Relaxed structures: TaMo5

In TaMo5, every Ta atom was replaced by Ti or W. Each began in the structure of TaMo5, and the atoms and the lattice relaxed within its symmetry.

TaMo5 (P-3m1), relaxed in AM05 (Quantum ESPRESSO):
{"group": "P-3m1", "cell": {"a": 4.457, "c": 5.441}, "sites": [["Mo", "1b", 0, 0, 0.5], ["Mo", "2d", "1/3", "2/3", 0.1701], ["Mo", "2d", "1/3", "2/3", 0.6677], ["Ta", "1a", 0, 0, 0]]}

TaMo5 (P-3m1), relaxed in TPSS (VASP):
{"group": "P-3m1", "cell": {"a": 4.494, "c": 5.485}, "sites": [["Mo", "1b", 0, 0, 0.5], ["Mo", "2d", "1/3", "2/3", 0.1701], ["Mo", "2d", "1/3", "2/3", 0.668], ["Ta", "1a", 0, 0, 0]]}

TaMo5 (P-3m1), relaxed in OFR2 (VASP):
{"group": "P-3m1", "cell": {"a": 4.475, "c": 5.461}, "sites": [["Mo", "1b", 0, 0, 0.5], ["Mo", "2d", "1/3", "2/3", 0.1702], ["Mo", "2d", "1/3", "2/3", 0.668], ["Ta", "1a", 0, 0, 0]]}

TaMo5 (P-3m1), relaxed in HSE06 (our DFT code) (doubtful: the k-mesh, or the interpolation on it, may be too coarse):
{"group": "P-3m1", "cell": {"a": 4.455, "c": 5.511}, "sites": [["Mo", "1b", 0, 0, 0.5], ["Mo", "2d", "1/3", "2/3", 0.1714], ["Mo", "2d", "1/3", "2/3", 0.6683], ["Ta", "1a", 0, 0, 0]]}

TiMo5 (P-3m1), relaxed in AM05 (Quantum ESPRESSO):
{"group": "P-3m1", "cell": {"a": 4.418, "c": 5.396}, "sites": [["Mo", "1b", 0, 0, 0.5], ["Mo", "2d", "1/3", "2/3", 0.1684], ["Mo", "2d", "1/3", "2/3", 0.6703], ["Ti", "1a", 0, 0, 0]]}

TiMo5 (P-3m1), relaxed in HSE06 (our DFT code):
{"group": "P-3m1", "cell": {"a": 4.43, "c": 5.415}, "sites": [["Mo", "1b", 0, 0, 0.5], ["Mo", "2d", "1/3", "2/3", 0.1681], ["Mo", "2d", "1/3", "2/3", 0.6716], ["Ti", "1a", 0, 0, 0]]}

WMo5 (P-3m1), relaxed in AM05 (Quantum ESPRESSO):
{"group": "P-3m1", "cell": {"a": 4.426, "c": 5.422}, "sites": [["Mo", "1b", 0, 0, 0.5], ["Mo", "2d", "1/3", "2/3", 0.1672], ["Mo", "2d", "1/3", "2/3", 0.6671], ["W", "1a", 0, 0, 0]]}

WMo5 (P-3m1), relaxed in TPSS (VASP):
{"group": "P-3m1", "cell": {"a": 4.461, "c": 5.471}, "sites": [["Mo", "1b", 0, 0, 0.5], ["Mo", "2d", "1/3", "2/3", 0.1672], ["Mo", "2d", "1/3", "2/3", 0.6672], ["W", "1a", 0, 0, 0]]}

WMo5 (P-3m1), relaxed in OFR2 (VASP):
{"group": "P-3m1", "cell": {"a": 4.441, "c": 5.447}, "sites": [["Mo", "1b", 0, 0, 0.5], ["Mo", "2d", "1/3", "2/3", 0.1671], ["Mo", "2d", "1/3", "2/3", 0.6671], ["W", "1a", 0, 0, 0]]}

WMo5 (P-3m1), relaxed in HSE06 (our DFT code):
{"group": "P-3m1", "cell": {"a": 4.444, "c": 5.433}, "sites": [["Mo", "1b", 0, 0, 0.5], ["Mo", "2d", "1/3", "2/3", 0.1676], ["Mo", "2d", "1/3", "2/3", 0.6675], ["W", "1a", 0, 0, 0]]}
